Relaxed structures: BaSrAg2P2

In BaSrAg2P2, every Ag atom was replaced by Cu or Au. Each began in the structure of BaSrAg2P2, and the atoms and the lattice relaxed within its symmetry.

BaSrAg2P2 (P-3m1), relaxed in PBEsol+D3(BJ) (GPAW):
{"group": "P-3m1", "cell": {"a": 4.353, "c": 8.334}, "sites": [["Ag", "2d", "1/3", "2/3", 0.2656], ["Ba", "1a", 0, 0, 0], ["P", "2d", "1/3", "2/3", 0.7385], ["Sr", "1b", 0, 0, 0.5]]}

BaSrAg2P2 (P-3m1), relaxed in vdW-DF2 (VASP):
{"group": "P-3m1", "cell": {"a": 4.621, "c": 8.809}, "sites": [["Ag", "2d", "1/3", "2/3", 0.2668], ["Ba", "1a", 0, 0, 0], ["P", "2d", "1/3", "2/3", 0.7408], ["Sr", "1b", 0, 0, 0.5]]}

BaSrAg2P2 (P-3m1), relaxed in r2SCAN+D4+SOC (our DFT code):
{"group": "P-3m1", "cell": {"a": 4.441, "c": 8.567}, "sites": [["Ag", "2d", "1/3", "2/3", 0.2652], ["Ba", "1a", 0, 0, 0], ["P", "2d", "1/3", "2/3", 0.7391], ["Sr", "1b", 0, 0, 0.5]]}

BaSrAg2P2 (P-3m1), relaxed in r2SCANh (VASP):
{"group": "P-3m1", "cell": {"a": 4.451, "c": 8.616}, "sites": [["Ag", "2d", "1/3", "2/3", 0.2648], ["Ba", "1a", 0, 0, 0], ["P", "2d", "1/3", "2/3", 0.7395], ["Sr", "1b", 0, 0, 0.5]]}

BaSrCu2P2 (P-3m1), relaxed in PBEsol (our DFT code):
{"group": "P-3m1", "cell": {"a": 4.086, "c": 8.8}, "sites": [["Ba", "1a", 0, 0, 0], ["Cu", "2d", "1/3", "2/3", 0.2609], ["P", "2d", "1/3", "2/3", 0.7382], ["Sr", "1b", 0, 0, 0.5]]}

BaSrCu2P2 (P-3m1), relaxed in PBEsol+D3(BJ) (GPAW):
{"group": "P-3m1", "cell": {"a": 4.055, "c": 8.629}, "sites": [["Ba", "1a", 0, 0, 0], ["Cu", "2d", "1/3", "2/3", 0.262], ["P", "2d", "1/3", "2/3", 0.7371], ["Sr", "1b", 0, 0, 0.5]]}

BaSrCu2P2 (P-3m1), relaxed in r2SCAN+D4+SOC (our DFT code):
{"group": "P-3m1", "cell": {"a": 4.134, "c": 8.811}, "sites": [["Ba", "1a", 0, 0, 0], ["Cu", "2d", "1/3", "2/3", 0.262], ["P", "2d", "1/3", "2/3", 0.7379], ["Sr", "1b", 0, 0, 0.5]]}

BaSrCu2P2 (P-3m1), relaxed in HSE06 (our DFT code):
{"group": "P-3m1", "cell": {"a": 4.193, "c": 8.744}, "sites": [["Ba", "1a", 0, 0, 0], ["Cu", "2d", "1/3", "2/3", 0.2628], ["P", "2d", "1/3", "2/3", 0.739], ["Sr", "1b", 0, 0, 0.5]]}

BaSrAu2P2 (P-3m1), relaxed in PBEsol (our DFT code):
{"group": "P-3m1", "cell": {"a": 4.334, "c": 8.698}, "sites": [["Au", "2d", "1/3", "2/3", 0.2629], ["Ba", "1a", 0, 0, 0], ["P", "2d", "1/3", "2/3", 0.7407], ["Sr", "1b", 0, 0, 0.5]]}

BaSrAu2P2 (P-3m1), relaxed in PBEsol+D3(BJ) (GPAW):
{"group": "P-3m1", "cell": {"a": 4.309, "c": 8.509}, "sites": [["Au", "2d", "1/3", "2/3", 0.2642], ["Ba", "1a", 0, 0, 0], ["P", "2d", "1/3", "2/3", 0.7397], ["Sr", "1b", 0, 0, 0.5]]}

BaSrAu2P2 (P-3m1), relaxed in vdW-DF2 (VASP):
{"group": "P-3m1", "cell": {"a": 4.586, "c": 8.928}, "sites": [["Au", "2d", "1/3", "2/3", 0.2657], ["Ba", "1a", 0, 0, 0], ["P", "2d", "1/3", "2/3", 0.742], ["Sr", "1b", 0, 0, 0.5]]}

BaSrAu2P2 (P-3m1), relaxed in r2SCAN+D4+SOC (our DFT code):
{"group": "P-3m1", "cell": {"a": 4.355, "c": 8.767}, "sites": [["Au", "2d", "1/3", "2/3", 0.2635], ["Ba", "1a", 0, 0, 0], ["P", "2d", "1/3", "2/3", 0.7399], ["Sr", "1b", 0, 0, 0.5]]}

BaSrAu2P2 (P-3m1), relaxed in HSE06 (our DFT code):
{"group": "P-3m1", "cell": {"a": 4.384, "c": 8.777}, "sites": [["Au", "2d", "1/3", "2/3", 0.2634], ["Ba", "1a", 0, 0, 0], ["P", "2d", "1/3", "2/3", 0.7412], ["Sr", "1b", 0, 0, 0.5]]}

BaSrAu2P2 (P-3m1), held on the lattice of BaSrAg2P2, relaxed in r2SCAN (our DFT code):
{"group": "P-3m1", "cell": {"a": 4.455, "c": 8.622}, "sites": [["Au", "2d", "1/3", "2/3", 0.2643], ["Ba", "1a", 0, 0, 0], ["P", "2d", "1/3", "2/3", 0.7401], ["Sr", "1b", 0, 0, 0.5]]}

BaSrAu2P2 (P-3m1), held on the lattice of BaSrAg2P2, relaxed in PBEsol (our DFT code):
{"group": "P-3m1", "cell": {"a": 4.39, "c": 8.529}, "sites": [["Au", "2d", "1/3", "2/3", 0.2638], ["Ba", "1a", 0, 0, 0], ["P", "2d", "1/3", "2/3", 0.7406], ["Sr", "1b", 0, 0, 0.5]]}

BaSrAu2P2 (P-3m1), held on the lattice of BaSrAg2P2, relaxed in PBEsol+D3(BJ) (GPAW):
{"group": "P-3m1", "cell": {"a": 4.352, "c": 8.335}, "sites": [["Au", "2d", "1/3", "2/3", 0.2652], ["Ba", "1a", 0, 0, 0], ["P", "2d", "1/3", "2/3", 0.7398], ["Sr", "1b", 0, 0, 0.5]]}

BaSrAu2P2 (P-3m1), held on the lattice of BaSrAg2P2, relaxed in r2SCAN+D4+SOC (our DFT code):
{"group": "P-3m1", "cell": {"a": 4.44, "c": 8.567}, "sites": [["Au", "2d", "1/3", "2/3", 0.2644], ["Ba", "1a", 0, 0, 0], ["P", "2d", "1/3", "2/3", 0.74], ["Sr", "1b", 0, 0, 0.5]]}

BaSrAu2P2 (P-3m1), held on the lattice of BaSrAg2P2, relaxed in HSE06 (our DFT code):
{"group": "P-3m1", "cell": {"a": 4.463, "c": 8.611}, "sites": [["Au", "2d", "1/3", "2/3", 0.2641], ["Ba", "1a", 0, 0, 0], ["P", "2d", "1/3", "2/3", 0.7413], ["Sr", "1b", 0, 0, 0.5]]}
